Relaxed structures: CaPt4Ge2

Films of CaPt4Ge2 with (001) faces were cut to different thicknesses. Each has the bulk's composition, and bare surfaces. Indices refer to the conventional cell of the ordered crystal (P42/mnm). The in-plane lattice was held at the bulk's, and all atoms relaxed.

CaPt4Ge2 (P42/mnm), relaxed in PBEsol:
{"group": "P4_2/mnm", "cell": {"a": 7.774, "c": 3.936}, "sites": [["Ca", "2a", 0, 0, 0], ["Ge", "4f", 0.2257, 0.7743, 0.5], ["Pt", "8i", 0.0784, 0.3296, 0.5]]}

The (001) surface of CaPt4Ge2 (P42/mnm), 3.9 Å film, relaxed in r2SCAN:
14
Lattice="7.8414 0 0 0 7.8414 0 0 0 14.9682" pbc="T T F"
Ge 6.305 1.536 6.128
Ge 1.536 6.305 6.128
Ca 3.921 3.921 6.477
Pt 2.367 0.56 6.876
Pt 0.56 2.367 6.876
Pt 7.282 5.475 6.876
Pt 5.475 7.282 6.876
Pt 4.481 1.554 8.092
Pt 6.288 3.361 8.092
Pt 1.554 4.481 8.092
Pt 3.361 6.288 8.092
Ca 0 0 8.491
Ge 2.385 2.385 8.84
Ge 5.457 5.457 8.84

The (001) surface of CaPt4Ge2 (P42/mnm), 3.9 Å film, relaxed in PBEsol:
14
Lattice="7.7743 0 0 0 7.7743 0 0 0 14.9682" pbc="T T F"
Ge 6.247 1.527 6.128
Ge 1.527 6.247 6.128
Ca 3.887 3.887 6.525
Pt 2.377 0.576 6.842
Pt 0.576 2.377 6.842
Pt 7.199 5.397 6.842
Pt 5.397 7.199 6.842
Pt 4.463 1.51 8.126
Pt 6.265 3.311 8.126
Pt 1.51 4.463 8.126
Pt 3.311 6.265 8.126
Ca 0 0 8.443
Ge 2.36 2.36 8.84
Ge 5.415 5.415 8.84

The (001) surface of CaPt4Ge2 (P42/mnm), 5.9 Å film, relaxed in r2SCAN:
21
Lattice="7.8414 0 0 0 7.8414 0 0 0 16.9364" pbc="T T F"
Ge 6.106 1.735 6.402
Ge 1.735 6.106 6.402
Ca 3.921 3.921 6.531
Pt 2.512 0.563 6.676
Pt 0.563 2.512 6.676
Pt 7.279 5.33 6.676
Pt 5.33 7.279 6.676
Ca 0 0 8.468
Pt 4.517 1.417 8.468
Ge 2.199 2.199 8.468
Pt 6.425 3.324 8.468
Pt 1.417 4.517 8.468
Ge 5.642 5.642 8.468
Pt 3.324 6.425 8.468
Pt 2.512 0.563 10.261
Pt 0.563 2.512 10.261
Pt 7.279 5.33 10.261
Pt 5.33 7.279 10.261
Ca 3.921 3.921 10.405
Ge 6.106 1.735 10.534
Ge 1.735 6.106 10.534

The (001) surface of CaPt4Ge2 (P42/mnm), 5.9 Å film, relaxed in PBEsol:
21
Lattice="7.7743 0 0 0 7.7743 0 0 0 16.9364" pbc="T T F"
Ge 6.065 1.709 6.388
Ge 1.709 6.065 6.388
Ca 3.887 3.887 6.541
Pt 2.522 0.578 6.662
Pt 0.578 2.522 6.662
Pt 7.196 5.252 6.662
Pt 5.252 7.196 6.662
Ca 0 0 8.468
Pt 4.499 1.38 8.468
Ge 2.189 2.189 8.468
Pt 6.395 3.275 8.468
Pt 1.38 4.499 8.468
Ge 5.585 5.585 8.468
Pt 3.275 6.395 8.468
Pt 2.522 0.578 10.274
Pt 0.578 2.522 10.274
Pt 7.196 5.252 10.274
Pt 5.252 7.196 10.274
Ca 3.887 3.887 10.395
Ge 6.065 1.709 10.548
Ge 1.709 6.065 10.548

The (001) surface of CaPt4Ge2 (P42/mnm), 7.9 Å film, relaxed in r2SCAN:
28
Lattice="7.8414 0 0 0 7.8414 0 0 0 18.9046" pbc="T T F"
Ge 6.154 1.687 6.279
Ge 1.687 6.154 6.279
Ca 3.921 3.921 6.637
Pt 2.47 0.576 6.701
Pt 0.576 2.47 6.701
Pt 7.265 5.372 6.701
Pt 5.372 7.265 6.701
Ca 0 0 8.363
Pt 4.493 1.397 8.407
Pt 6.445 3.348 8.407
Pt 1.397 4.493 8.407
Pt 3.348 6.445 8.407
Ge 2.163 2.163 8.596
Ge 5.678 5.678 8.596
Ge 6.084 1.757 10.309
Ge 1.757 6.084 10.309
Pt 2.524 0.573 10.498
Pt 0.573 2.524 10.498
Ca 3.921 3.921 10.542
Pt 7.269 5.317 10.498
Pt 5.317 7.269 10.498
Pt 4.497 1.451 12.204
Pt 6.39 3.345 12.204
Pt 1.451 4.497 12.204
Pt 3.345 6.39 12.204
Ca 0 0 12.268
Ge 2.233 2.233 12.625
Ge 5.608 5.608 12.625

The (001) surface of CaPt4Ge2 (P42/mnm), 7.9 Å film, relaxed in PBEsol:
28
Lattice="7.7743 0 0 0 7.7743 0 0 0 18.9046" pbc="T T F"
Ge 6.1 1.675 6.296
Ge 1.675 6.1 6.296
Ca 3.887 3.887 6.631
Pt 2.49 0.591 6.676
Pt 0.591 2.49 6.676
Pt 7.183 5.284 6.676
Pt 5.284 7.183 6.676
Ca 0 0 8.354
Pt 4.48 1.355 8.43
Pt 6.42 3.295 8.43
Pt 1.355 4.48 8.43
Pt 3.295 6.42 8.43
Ge 2.154 2.154 8.568
Ge 5.62 5.62 8.568
Ge 6.041 1.733 10.337
Ge 1.733 6.041 10.337
Pt 2.532 0.592 10.475
Pt 0.592 2.532 10.475
Pt 7.182 5.242 10.475
Pt 5.242 7.182 10.475
Ca 3.887 3.887 10.551
Pt 4.478 1.397 12.229
Pt 6.377 3.296 12.229
Pt 1.397 4.478 12.229
Pt 3.296 6.377 12.229
Ca 0 0 12.274
Ge 2.213 2.213 12.609
Ge 5.562 5.562 12.609

The (001) surface of CaPt4Ge2 (P42/mnm), 9.8 Å film, relaxed in r2SCAN:
35
Lattice="7.8414 0 0 0 7.8414 0 0 0 20.8728" pbc="T T F"
Ge 6.139 1.703 6.343
Ge 1.703 6.139 6.343
Ca 3.921 3.921 6.604
Pt 2.499 0.573 6.68
Pt 0.573 2.499 6.68
Pt 7.269 5.342 6.68
Pt 5.342 7.269 6.68
Ca 0 0 8.414
Pt 4.519 1.388 8.464
Ge 2.172 2.172 8.52
Pt 6.453 3.323 8.464
Pt 1.388 4.519 8.464
Ge 5.67 5.67 8.52
Pt 3.323 6.453 8.464
Pt 2.563 0.58 10.436
Ge 6.054 1.788 10.436
Pt 0.58 2.563 10.436
Ca 3.921 3.921 10.436
Pt 7.262 5.279 10.436
Ge 1.788 6.054 10.436
Pt 5.279 7.262 10.436
Pt 4.519 1.388 12.409
Ge 2.172 2.172 12.353
Pt 6.453 3.323 12.409
Pt 1.388 4.519 12.409
Ge 5.67 5.67 12.353
Pt 3.323 6.453 12.409
Ca 0 0 12.459
Pt 2.499 0.573 14.193
Pt 0.573 2.499 14.193
Pt 7.269 5.342 14.193
Pt 5.342 7.269 14.193
Ca 3.921 3.921 14.269
Ge 6.139 1.703 14.53
Ge 1.703 6.139 14.53

The (001) surface of CaPt4Ge2 (P42/mnm), 9.8 Å film, relaxed in PBEsol:
35
Lattice="7.7743 0 0 0 7.7743 0 0 0 20.8728" pbc="T T F"
Ge 6.094 1.68 6.334
Ge 1.68 6.094 6.334
Ca 3.887 3.887 6.612
Pt 2.513 0.59 6.656
Pt 0.59 2.513 6.656
Pt 7.185 5.262 6.656
Pt 5.262 7.185 6.656
Ca 0 0 8.404
Pt 4.5 1.349 8.464
Ge 2.159 2.159 8.512
Pt 6.425 3.274 8.464
Pt 1.349 4.5 8.464
Ge 5.616 5.616 8.512
Pt 3.274 6.425 8.464
Pt 2.562 0.593 10.436
Ge 6.007 1.767 10.436
Pt 0.593 2.562 10.436
Ca 3.887 3.887 10.436
Pt 7.182 5.213 10.436
Ge 1.767 6.007 10.436
Pt 5.213 7.182 10.436
Pt 4.5 1.349 12.408
Ge 2.159 2.159 12.361
Pt 6.425 3.274 12.408
Pt 1.349 4.5 12.408
Ge 5.616 5.616 12.361
Pt 3.274 6.425 12.408
Ca 0 0 12.468
Pt 2.513 0.59 14.217
Pt 0.59 2.513 14.217
Pt 7.185 5.262 14.217
Pt 5.262 7.185 14.217
Ca 3.887 3.887 14.26
Ge 6.094 1.68 14.538
Ge 1.68 6.094 14.538
